Monoclinic Ga4AlAsSb4 from first principles

Ga4AlAsSb4 was derived from Ga4AlPSb4 (Cm; itself made from GaSb by substitution) by replacing P by As.

How was it computed?
VASP relaxed the cell in PBE, with PBE PAW potentials (Al, Ga_d, As, Sb), a 520 eV cutoff, Gaussian smearing of 0.1 eV. A copy was also relaxed with the machine-learned potential PET-MAD-S 1.6.

Computing times, on virtual CPUs of a shared server
Method | k-points | One run
PBE (VASP) | 8×8×8 | 3.1 min on 12 CPUs
PET-MAD-S 1.6 | n/a | under 1 s on 1 CPU
One run is the wall time to compute the 10-atom cell from scratch, at fixed geometry with those k-points, plus any analysis of its bands, orbitals and charges, which differs between methods.

Where are the atoms?
data_Ga4AlAsSb4
_symmetry_space_group_name_H-M 'Cm'
_symmetry_Int_Tables_number 8
_cell_length_a 14.364
_cell_length_b 4.338
_cell_length_c 10.615
_cell_angle_alpha 90
_cell_angle_beta 119.53
_cell_angle_gamma 90
loop_
_atom_site_label
_atom_site_fract_x
_atom_site_fract_y
_atom_site_fract_z
Al1 0.3974 0 0.6019
As1 0.0009 0 0.2508
Ga1 0.0024 0 0.0156
Ga2 0.8106 0 0.2007
Ga3 0.198 0 0.7972
Ga4 0.5916 0 0.3848
Sb1 0.4023 0 0.8588
Sb2 0.7972 0 0.4452
Sb3 0.2026 0 0.0527
Sb4 0.597 0 0.6423

Al has 4 Sb at 2.68 to 2.69 Å.

What is known of its stability?
At 0 K, PET-MAD-S 1.6 finds no imaginary vibration in a supercell of 80 atoms.

What does the calculation predict?
Property | PBE | PET-MAD-S 1.6
Formation energy (eV/atom) | −0.187 | −0.269
Volume per atom (Å³) | 28.77 | 27.73
Bulk modulus (GPa) | n/a | 52

It has no band gap in PBE. Local-orbital LDA in the program SIESTA disagrees on the band gap, giving 0.25 eV.